Relaxed structures: Tl3BO3

One point defect at a time was put into Tl3BO3: B vacancy; O vacancy; Tl vacancy. The perfect cell has 28 atoms. Its lattice was held, and the atoms relaxed.

Tl3BO3 (P63/m), relaxed in r2SCAN (VASP):
{"group": "P6_3/m", "cell": {"a": 9.319, "c": 3.732}, "sites": [["B", "2d", "1/3", "2/3", 0.75], ["O", "6h", 0.1618, 0.5713, 0.75], ["Tl", "6h", 0.0583, 0.3559, 0.25]]}

Tl3BO3 (P63/m), relaxed in PBEsol (VASP):
{"group": "P6_3/m", "cell": {"a": 9.22, "c": 3.692}, "sites": [["B", "2d", "1/3", "2/3", 0.75], ["O", "6h", 0.1599, 0.5669, 0.75], ["Tl", "6h", 0.053, 0.3498, 0.25]]}

A neutral B vacancy in Tl3BO3 (P63/m), 28-atom cell, relaxed in r2SCAN (VASP):
{"group": "P-6", "cell": {"a": 9.319, "c": 7.464}, "sites": [["B", "1a", 0, 0, 0], ["B", "2h", "1/3", "2/3", 0.2197], ["O", "3j", 0.054, 0.1684, 0], ["O", "3k", 0.007, 0.2274, 0.5], ["O", "6l", 0.2419, 0.7464, 0.2193], ["Tl", "3j", 0.0183, 0.6606, 0], ["Tl", "3k", 0.0338, 0.7204, 0.5], ["Tl", "6l", 0.3677, 0.0435, 0.2382]]}

A neutral B vacancy in Tl3BO3 (P63/m), 28-atom cell, relaxed in PBEsol (VASP):
{"group": "P-6", "cell": {"a": 9.22, "c": 7.384}, "sites": [["B", "1a", 0, 0, 0], ["B", "2h", "1/3", "2/3", 0.2198], ["O", "3j", 0.0558, 0.1708, 0], ["O", "3k", 0.0024, 0.2245, 0.5], ["O", "6l", 0.2389, 0.7456, 0.2196], ["Tl", "3j", 0.0127, 0.6559, 0], ["Tl", "3k", 0.0318, 0.7209, 0.5], ["Tl", "6l", 0.369, 0.0446, 0.2356]]}

A neutral O vacancy in Tl3BO3 (P63/m), 28-atom cell, relaxed in r2SCAN (VASP):
27
Lattice="0 0 7.4641 9.3192 0 0 -4.6596 8.0707 0" pbc="T T T"
Tl 2.949 0.575 0.933
Tl 7.489 2.68 0.933
O 1.002 4.538 0.933
Tl 3.529 5.193 0.933
B 0.002 5.405 0.933
O -0.066 6.724 0.933
Tl -2.56 5.583 2.718
O 4.493 1.287 2.827
B 4.627 2.67 2.829
O 3.496 3.472 2.792
Tl 1.619 7.695 2.784
Tl 1.126 2.849 2.901
O 5.883 3.253 2.87
Tl 2.986 0.35 4.665
Tl 7.374 2.358 4.665
O 1.227 4.641 4.665
O -1.172 4.73 4.665
Tl 3.648 5.244 4.665
B 0.057 5.382 4.665
O 0.112 6.767 4.665
Tl 1.126 2.849 6.43
O 4.493 1.287 6.503
B 4.627 2.67 6.502
O 5.883 3.253 6.461
O 3.496 3.472 6.538
Tl 1.619 7.695 6.546
Tl -2.56 5.583 6.612

A neutral O vacancy in Tl3BO3 (P63/m), 28-atom cell, relaxed in PBEsol (VASP):
27
Lattice="0 0 7.3845 9.2197 0 0 -4.6098 7.9845 0" pbc="T T T"
Tl 2.867 0.526 0.923
Tl 7.455 2.634 0.923
O 0.964 4.455 0.923
Tl 3.454 5.203 0.923
B -0.044 5.328 0.923
O -0.069 6.658 0.923
Tl -2.562 5.516 2.679
Tl 1.616 7.641 2.738
O 4.407 1.267 2.784
B 4.58 2.647 2.793
O 5.859 3.191 2.834
O 3.473 3.486 2.767
Tl 1.141 2.787 2.871
Tl 2.924 0.313 4.615
Tl 7.356 2.308 4.615
O 1.228 4.572 4.615
O -1.176 4.69 4.615
B 0.065 5.327 4.615
Tl 3.608 5.252 4.615
O 0.138 6.715 4.615
O 4.407 1.267 6.447
B 4.58 2.647 6.438
Tl 1.141 2.787 6.36
O 5.859 3.191 6.396
O 3.473 3.486 6.464
Tl 1.616 7.641 6.492
Tl -2.562 5.516 6.551

A neutral Tl vacancy in Tl3BO3 (P63/m), 28-atom cell, spin-polarized, relaxed in r2SCAN (VASP):
27
Lattice="0 0 7.4641 9.3192 0 0 -4.6596 8.0707 0" pbc="T T T"
Tl 7.435 2.402 0.933
O 1.168 4.45 0.933
O -1.221 4.708 0.933
B 0.051 5.284 0.933
Tl 3.466 5.266 0.933
O 0.153 6.647 0.933
Tl -2.727 5.682 2.747
Tl 1.461 7.725 2.733
Tl 1.287 2.742 2.802
O 5.936 3.283 2.763
B 4.663 2.736 2.887
O 3.556 3.582 2.855
O 4.502 1.385 3.059
Tl 3.043 0.385 4.665
Tl 7.428 2.416 4.665
O 1.106 4.524 4.665
O -1.284 4.793 4.665
B -0.013 5.339 4.665
Tl 3.408 5.353 4.665
O 0.128 6.722 4.665
O 4.502 1.385 6.271
B 4.663 2.736 6.443
Tl 1.287 2.742 6.529
O 3.556 3.582 6.475
O 5.936 3.283 6.567
Tl -2.727 5.682 6.583
Tl 1.461 7.725 6.597

A neutral Tl vacancy in Tl3BO3 (P63/m), 28-atom cell, spin-polarized, relaxed in PBEsol (VASP):
27
Lattice="0 0 7.3845 9.2197 0 0 -4.6098 7.9845 0" pbc="T T T"
Tl 7.407 2.368 0.923
O 1.156 4.392 0.923
O -1.234 4.687 0.923
B 0.05 5.246 0.923
Tl 3.418 5.25 0.923
O 0.173 6.611 0.923
O 5.901 3.225 2.737
Tl -2.751 5.617 2.726
Tl 1.476 7.666 2.709
Tl 1.274 2.691 2.779
O 3.52 3.563 2.821
B 4.615 2.696 2.854
O 4.428 1.345 3.014
Tl 2.973 0.348 4.615
Tl 7.389 2.368 4.615
O 1.1 4.458 4.615
O -1.293 4.746 4.615
B -0.015 5.283 4.615
Tl 3.368 5.329 4.615
O 0.141 6.667 4.615
O 4.428 1.345 6.216
B 4.615 2.696 6.377
O 3.52 3.563 6.409
Tl 1.274 2.691 6.452
O 5.901 3.225 6.493
Tl -2.751 5.617 6.505
Tl 1.476 7.666 6.521
